Relaxed structures: AsSe2

In AsSe2, every Se atom was replaced by S or Te. Each began in the structure of AsSe2, and the atoms and the lattice relaxed within its symmetry.

AsSe2 (C2/m), relaxed in r2SCAN+D4 (our DFT code):
{"group": "C2/m", "cell": {"a": 15.013, "b": 3.854, "c": 5.731, "beta": 111.01}, "sites": [["As", "4i", 0.1571, 0, 0.0573], ["Se", "4i", 0.0286, 0.5, 0.8323], ["Se", "4i", 0.2097, 0, 0.7128]]}

AsSe2 (C2/m), relaxed in HSE06+D3(BJ) (our DFT code):
{"group": "C2/m", "cell": {"a": 14.607, "b": 3.793, "c": 5.526, "beta": 111.96}, "sites": [["As", "4i", 0.1552, 0, 0.2546], ["Se", "4i", 0.0236, 0.5, 0.229], ["Se", "4i", 0.2093, 0, 0.7155]]}

AsSe2 (C2/m), relaxed in LDA (CP2K):
{"group": "C2/m", "cell": {"a": 14.78, "b": 3.802, "c": 5.479, "beta": 110.96}, "sites": [["As", "4i", 0.1549, 0, 0.0577], ["Se", "4i", 0.0261, 0.5, 0.8163], ["Se", "4i", 0.2133, 0, 0.7015]]}

AsS2 (C2/m), unstable to distortion according to a learned potential, relaxed in r2SCAN+D3(BJ) (our DFT code):
{"group": "C2/m", "cell": {"a": 14.194, "b": 3.686, "c": 5.476, "beta": 109.96}, "sites": [["As", "4i", 0.1579, 0, 0.0678], ["S", "4i", 0.0298, 0.5, 0.8511], ["S", "4i", 0.2082, 0, 0.7235]]}

AsS2 (C2/m), unstable to distortion according to a learned potential, relaxed in rVV10 (our DFT code):
{"group": "C2/m", "cell": {"a": 14.525, "b": 3.773, "c": 5.484, "beta": 112.04}, "sites": [["As", "4i", 0.1593, 0, 0.252], ["S", "4i", 0.0274, 0.5, 0.2078], ["S", "4i", 0.2043, 0, 0.6969]]}

AsS2 (C2/m), unstable to distortion according to a learned potential, relaxed in HSE06+D3(BJ) (our DFT code):
{"group": "C2/m", "cell": {"a": 13.942, "b": 3.639, "c": 5.343, "beta": 110.88}, "sites": [["As", "4i", 0.1568, 0, 0.0681], ["S", "4i", 0.0274, 0.5, 0.8436], ["S", "4i", 0.2079, 0, 0.7182]]}

AsS2 (C2/m), unstable to distortion according to a learned potential, relaxed in LDA (CP2K):
{"group": "C2/m", "cell": {"a": 13.937, "b": 3.631, "c": 5.278, "beta": 109.28}, "sites": [["As", "4i", 0.1561, 0, 0.0699], ["S", "4i", 0.0282, 0.5, 0.8405], ["S", "4i", 0.2117, 0, 0.7147]]}

AsTe2 (C2/m), relaxed in r2SCAN+D3(BJ) (our DFT code):
{"group": "C2/m", "cell": {"a": 15.068, "b": 4.017, "c": 5.895, "beta": 100.1}, "sites": [["As", "4i", 0.1824, 0, 0.7408], ["Te", "4i", 0.0385, 0.5, 0.7279], ["Te", "4i", 0.18, 0, 0.205]]}

AsTe2 (C2/m), relaxed in rVV10 (our DFT code):
{"group": "C2/m", "cell": {"a": 15.07, "b": 4.134, "c": 6.032, "beta": 98.58}, "sites": [["As", "4i", 0.1809, 0, 0.7469], ["Te", "4i", 0.0332, 0.5, 0.73], ["Te", "4i", 0.1797, 0, 0.2107]]}

AsTe2 (C2/m), relaxed in r2SCAN+D4 (our DFT code):
{"group": "C2/m", "cell": {"a": 15.164, "b": 4.018, "c": 5.92, "beta": 100.46}, "sites": [["As", "4i", 0.1823, 0, 0.7411], ["Te", "4i", 0.0387, 0.5, 0.7274], ["Te", "4i", 0.1807, 0, 0.2036]]}

AsTe2 (C2/m), relaxed in HSE06+D3(BJ) (our DFT code):
{"group": "C2/m", "cell": {"a": 14.454, "b": 3.937, "c": 5.747, "beta": 98.42}, "sites": [["As", "4i", 0.1826, 0, 0.7384], ["Te", "4i", 0.036, 0.5, 0.7317], ["Te", "4i", 0.1754, 0, 0.2109]]}

AsTe2 (C2/m), relaxed in LDA (CP2K):
{"group": "C2/m", "cell": {"a": 14.663, "b": 3.991, "c": 5.807, "beta": 97.84}, "sites": [["As", "4i", 0.1823, 0, 0.739], ["Te", "4i", 0.0359, 0.5, 0.7341], ["Te", "4i", 0.1778, 0, 0.2199]]}
